Relaxed structures: SrCu4As2

In SrCu4As2, every As atom was replaced by P or Sb. Each began in the structure of SrCu4As2, and the atoms and the lattice relaxed within its symmetry.

SrCu4As2 (R-3m), relaxed in rev-vdW-DF2 (VASP):
{"group": "R-3m", "cell": {"a": 4.183, "c": 23.502}, "sites": [["As", "6c", 0, 0, 0.2489], ["Cu", "6c", 0, 0, 0.1446], ["Cu", "6c", 0, 0, 0.4404], ["Sr", "3a", 0, 0, 0]]}

SrCu4As2 (R-3m), relaxed in r2SCAN+SOC (our DFT code):
{"group": "R-3m", "cell": {"a": 4.157, "c": 23.611}, "sites": [["As", "6c", 0, 0, 0.2476], ["Cu", "6c", 0, 0, 0.1447], ["Cu", "6c", 0, 0, 0.4412], ["Sr", "3a", 0, 0, 0]]}

SrCu4As2 (R-3m), relaxed in TM (VASP):
{"group": "R-3m", "cell": {"a": 4.126, "c": 23.274}, "sites": [["As", "6c", 0, 0, 0.2478], ["Cu", "6c", 0, 0, 0.1438], ["Cu", "6c", 0, 0, 0.4423], ["Sr", "3a", 0, 0, 0]]}

SrCu4As2 (R-3m), relaxed in HSE12s (our DFT code):
{"group": "R-3m", "cell": {"a": 4.222, "c": 23.602}, "sites": [["As", "6c", 0, 0, 0.2472], ["Cu", "6c", 0, 0, 0.1426], ["Cu", "6c", 0, 0, 0.437], ["Sr", "3a", 0, 0, 0]]}

SrCu4As2 (R-3m), relaxed in HSE06 (our DFT code):
{"group": "R-3m", "cell": {"a": 4.206, "c": 23.589}, "sites": [["As", "6c", 0, 0, 0.2473], ["Cu", "6c", 0, 0, 0.1431], ["Cu", "6c", 0, 0, 0.4379], ["Sr", "3a", 0, 0, 0]]}

SrCu4As2 (R-3m), relaxed in LDA (SIESTA):
{"group": "R-3m", "cell": {"a": 4.094, "c": 23.109}, "sites": [["As", "6c", 0, 0, 0.2496], ["Cu", "6c", 0, 0, 0.1449], ["Cu", "6c", 0, 0, 0.4435], ["Sr", "3a", 0, 0, 0]]}

SrCu4P2 (R-3m), relaxed in PBEsol (our DFT code):
{"group": "R-3m", "cell": {"a": 4.0, "c": 23.048}, "sites": [["Cu", "6c", 0, 0, 0.1443], ["Cu", "6c", 0, 0, 0.4351], ["P", "6c", 0, 0, 0.2452], ["Sr", "3a", 0, 0, 0]]}

SrCu4P2 (R-3m), relaxed in r2SCAN+SOC (our DFT code):
{"group": "R-3m", "cell": {"a": 4.032, "c": 23.307}, "sites": [["Cu", "6c", 0, 0, 0.1448], ["Cu", "6c", 0, 0, 0.4352], ["P", "6c", 0, 0, 0.2449], ["Sr", "3a", 0, 0, 0]]}

SrCu4P2 (R-3m), relaxed in HSE12s (our DFT code):
{"group": "R-3m", "cell": {"a": 4.099, "c": 23.209}, "sites": [["Cu", "6c", 0, 0, 0.1433], ["Cu", "6c", 0, 0, 0.4336], ["P", "6c", 0, 0, 0.2456], ["Sr", "3a", 0, 0, 0]]}

SrCu4P2 (R-3m), relaxed in HSE06 (our DFT code):
{"group": "R-3m", "cell": {"a": 4.082, "c": 23.225}, "sites": [["Cu", "6c", 0, 0, 0.1437], ["Cu", "6c", 0, 0, 0.4339], ["P", "6c", 0, 0, 0.2454], ["Sr", "3a", 0, 0, 0]]}

SrCu4Sb2 (R-3m), unstable to distortion according to a learned potential, relaxed in PBEsol (our DFT code):
{"group": "R-3m", "cell": {"a": 4.299, "c": 24.693}, "sites": [["Cu", "6c", 0, 0, 0.1416], ["Cu", "6c", 0, 0, 0.448], ["Sb", "6c", 0, 0, 0.2475], ["Sr", "3a", 0, 0, 0]]}

SrCu4Sb2 (R-3m), unstable to distortion according to a learned potential, relaxed in rev-vdW-DF2 (VASP):
{"group": "R-3m", "cell": {"a": 4.366, "c": 24.761}, "sites": [["Cu", "6c", 0, 0, 0.1411], ["Cu", "6c", 0, 0, 0.4471], ["Sb", "6c", 0, 0, 0.2482], ["Sr", "3a", 0, 0, 0]]}

SrCu4Sb2 (R-3m), unstable to distortion according to a learned potential, relaxed in r2SCAN+SOC (our DFT code):
{"group": "R-3m", "cell": {"a": 4.344, "c": 24.933}, "sites": [["Cu", "6c", 0, 0, 0.1413], ["Cu", "6c", 0, 0, 0.4478], ["Sb", "6c", 0, 0, 0.2468], ["Sr", "3a", 0, 0, 0]]}

SrCu4Sb2 (R-3m), unstable to distortion according to a learned potential, relaxed in HSE12s (our DFT code):
{"group": "R-3m", "cell": {"a": 4.43, "c": 24.788}, "sites": [["Cu", "6c", 0, 0, 0.1393], ["Cu", "6c", 0, 0, 0.4424], ["Sb", "6c", 0, 0, 0.2466], ["Sr", "3a", 0, 0, 0]]}

SrCu4Sb2 (R-3m), unstable to distortion according to a learned potential, relaxed in HSE06 (our DFT code):
{"group": "R-3m", "cell": {"a": 4.407, "c": 24.779}, "sites": [["Cu", "6c", 0, 0, 0.1397], ["Cu", "6c", 0, 0, 0.4438], ["Sb", "6c", 0, 0, 0.2467], ["Sr", "3a", 0, 0, 0]]}

SrCu4Sb2 (R-3m), unstable to distortion according to a learned potential, relaxed in LDA (SIESTA):
{"group": "R-3m", "cell": {"a": 4.252, "c": 24.472}, "sites": [["Cu", "6c", 0, 0, 0.1431], ["Cu", "6c", 0, 0, 0.4495], ["Sb", "6c", 0, 0, 0.2494], ["Sr", "3a", 0, 0, 0]]}

SrCu4Sb2 (R-3m), held on the lattice of SrCu4As2, relaxed in r2SCAN (our DFT code):
{"group": "R-3m", "cell": {"a": 4.157, "c": 23.617}, "sites": [["Cu", "6c", 0, 0, 0.1419], ["Cu", "6c", 0, 0, 0.4468], ["Sb", "6c", 0, 0, 0.2505], ["Sr", "3a", 0, 0, 0]]}

SrCu4Sb2 (R-3m), held on the lattice of SrCu4As2, relaxed in PBEsol (our DFT code):
{"group": "R-3m", "cell": {"a": 4.123, "c": 23.351}, "sites": [["Cu", "6c", 0, 0, 0.1422], ["Cu", "6c", 0, 0, 0.4466], ["Sb", "6c", 0, 0, 0.2516], ["Sr", "3a", 0, 0, 0]]}

SrCu4Sb2 (R-3m), held on the lattice of SrCu4As2, relaxed in r2SCAN+SOC (our DFT code):
{"group": "R-3m", "cell": {"a": 4.157, "c": 23.611}, "sites": [["Cu", "6c", 0, 0, 0.142], ["Cu", "6c", 0, 0, 0.4468], ["Sb", "6c", 0, 0, 0.2505], ["Sr", "3a", 0, 0, 0]]}

SrCu4Sb2 (R-3m), held on the lattice of SrCu4As2, relaxed in HSE12s (our DFT code):
{"group": "R-3m", "cell": {"a": 4.223, "c": 23.601}, "sites": [["Cu", "6c", 0, 0, 0.1401], ["Cu", "6c", 0, 0, 0.4437], ["Sb", "6c", 0, 0, 0.2498], ["Sr", "3a", 0, 0, 0]]}

SrCu4Sb2 (R-3m), held on the lattice of SrCu4As2, relaxed in HSE06 (our DFT code):
{"group": "R-3m", "cell": {"a": 4.206, "c": 23.589}, "sites": [["Cu", "6c", 0, 0, 0.1405], ["Cu", "6c", 0, 0, 0.4443], ["Sb", "6c", 0, 0, 0.25], ["Sr", "3a", 0, 0, 0]]}
